Relaxed structures: Hf4Fe4Ir2Rh2AlIn3

In Hf4Fe4Ir2Rh2AlIn3, every Ir atom was replaced by Co, Cu or Au. Each began in the structure of Hf4Fe4Ir2Rh2AlIn3, and the atoms and the lattice relaxed within its symmetry.

Hf4Fe4Co2Rh2AlIn3 (Fmm2), relaxed in PBEsol:
{"group": "Fmm2", "cell": {"a": 8.699, "b": 8.732, "c": 12.347}, "sites": [["Al", "4a", 0, 0, 0.8778], ["Co", "8c", 0, 0.2419, 0.9968], ["Fe", "8c", 0, 0.2433, 0.7529], ["Fe", "8d", 0.2417, 0, 0.9974], ["Hf", "4a", 0, 0, 0.124], ["Hf", "4a", 0, 0, 0.621], ["Hf", "8b", 0.25, 0.25, 0.3774], ["In", "4a", 0, 0, 0.378], ["In", "8b", 0.25, 0.25, 0.122], ["Rh", "8d", 0.2425, 0, 0.753]]}

Hf4Fe4Co2Rh2AlIn3 (Fmm2), relaxed in HSE06:
{"group": "Fmm2", "cell": {"a": 8.754, "b": 8.779, "c": 12.408}, "sites": [["Al", "4a", 0, 0, 0.8767], ["Co", "8c", 0, 0.2422, 0.9968], ["Fe", "8c", 0, 0.2438, 0.753], ["Fe", "8d", 0.2426, 0, 0.9974], ["Hf", "4a", 0, 0, 0.123], ["Hf", "4a", 0, 0, 0.6214], ["Hf", "8b", 0.25, 0.25, 0.3777], ["In", "4a", 0, 0, 0.377], ["In", "8b", 0.25, 0.25, 0.123], ["Rh", "8d", 0.2429, 0, 0.753]]}

Hf4Fe4Cu2Rh2AlIn3 (Fmm2), spin-polarized, not the ground state, relaxed in HSE06 (doubtful):
{"group": "Fmm2", "cell": {"a": 9.046, "b": 9.061, "c": 12.863}, "sites": [["Al", "4a", 0, 0, 0.6268], ["Cu", "8d", 0.2354, 0, 0.5041], ["Fe", "8c", 0, 0.2364, 0.5035], ["Fe", "8d", 0.2412, 0, 0.7471], ["Hf", "4a", 0, 0, 0.3626], ["Hf", "4a", 0, 0, 0.8741], ["Hf", "8b", 0.25, 0.25, 0.1293], ["In", "4a", 0, 0, 0.1191], ["In", "8b", 0.25, 0.25, 0.3794], ["Rh", "8c", 0, 0.242, 0.7451]]}

Hf4Fe4Au2Rh2AlIn3 (Fmm2), spin-polarized, relaxed in PBEsol (doubtful):
{"group": "Fmm2", "cell": {"a": 8.929, "b": 8.95, "c": 12.82}, "sites": [["Al", "4a", 0, 0, 0.6315], ["Au", "8d", 0.2369, 0, 0.5039], ["Fe", "8c", 0, 0.2395, 0.5022], ["Fe", "8d", 0.2429, 0, 0.747], ["Hf", "4a", 0, 0, 0.3638], ["Hf", "4a", 0, 0, 0.8721], ["Hf", "8b", 0.25, 0.25, 0.1309], ["In", "4a", 0, 0, 0.1239], ["In", "8b", 0.25, 0.25, 0.3736], ["Rh", "8c", 0, 0.2417, 0.7467]]}

Hf4Fe4Au2Rh2AlIn3 (Fmm2), spin-polarized, relaxed in HSE06 (doubtful):
{"group": "Fmm2", "cell": {"a": 9.079, "b": 9.092, "c": 13.25}, "sites": [["Al", "4a", 0, 0, 0.8669], ["Au", "8c", 0, 0.2359, 0.9968], ["Fe", "8c", 0, 0.2399, 0.7541], ["Fe", "8d", 0.2343, 0, 0.9958], ["Hf", "4a", 0, 0, 0.1415], ["Hf", "4a", 0, 0, 0.6233], ["Hf", "8b", 0.25, 0.25, 0.3689], ["In", "4a", 0, 0, 0.3757], ["In", "8b", 0.25, 0.25, 0.1277], ["Rh", "8d", 0.2381, 0, 0.753]]}
